Computed properties of Cd4OS3 (Pmn21)

The starting structure is a calculated one from the Alexandria database (agm003555557).

The geometry is from HSE06 (VASP, 520 eV cutoff) under symmetry constraints. Values from r2SCAN (VASP) and the machine-learned potential SevenNet-l3i5 follow a separate relaxation.

Computing times, on virtual CPUs of a shared Intel Xeon server
Method | k-points | One run
HSE06 (VASP) | 2×2×2 | 4.7 min on 16 CPUs
r2SCAN (VASP) | 3×4×4 | 3.4 min on 6 CPUs
TM (VASP) | 3×4×4 | 3.1 min on 6 CPUs
LAK (VASP) | 3×4×4 | 4.1 min on 6 CPUs
LC-ωPBE (VASP) | 2×2×2 | 4.7 min on 16 CPUs
SevenNet-l3i5 | n/a | under 1 s on 1 CPU
One run is the wall time to compute the 16-atom cell from scratch, at fixed geometry with those k-points, plus any analysis of its bands, orbitals and charges, which differs between methods. Semilocal runs correct the energies, forces and stresses of HSE06 (VASP) for a coarse k-mesh, and a single run's time leaves them out.

The formation energy's elemental references include the S8 molecule. The HSE06 k-mesh is coarse, which can put its gap about 0.1 eV off.

The crystal is orthorhombic (Pmn21). Its primitive cell in POSCAR format:
Cd4OS3
1.0
8.0616 0 0
0 0 -6.9824
0 6.5267 0
O S Cd
2 6 8
Direct
0 0.1735 0.8889
0.5 0.8265 0.3889
0 0.8448 0.3897
0.5 0.1552 0.8897
0.2468 0.6708 0.8873
0.2532 0.3292 0.3873
0.7532 0.6708 0.8873
0.7468 0.3292 0.3873
0 0.8726 0.9993
0.5 0.1274 0.4993
0 0.1776 0.5488
0.5 0.8224 0.0488
0.2289 0.3213 0.9968
0.2711 0.6787 0.4968
0.7711 0.3213 0.9968
0.7289 0.6787 0.4968

Property | HSE06 | r2SCAN | SevenNet-l3i5
Band gap (eV) | 1.79 | 1.13 | n/a
Formation energy (eV/atom) | −0.799 | −0.877 | −0.719
Volume per atom (Å³) | 22.96 | 22.89 | 23.52
Bulk modulus (GPa) | n/a | n/a | 61

In HSE06 the gap is direct; the valence edge is mainly S p; the conduction edge is mainly Cd s and S s. LC-ωPBE typically makes a semiconductor's gap 4.5 eV too wide. The hybrid LC-ωPBE in the program VASP disagrees on the band gap, giving 6.71 eV. PBEsol in the program VASP disagrees on the band gap, giving 0.63 eV.

At 0 K, SevenNet-l3i5 finds no imaginary vibration in a supercell of 32 atoms.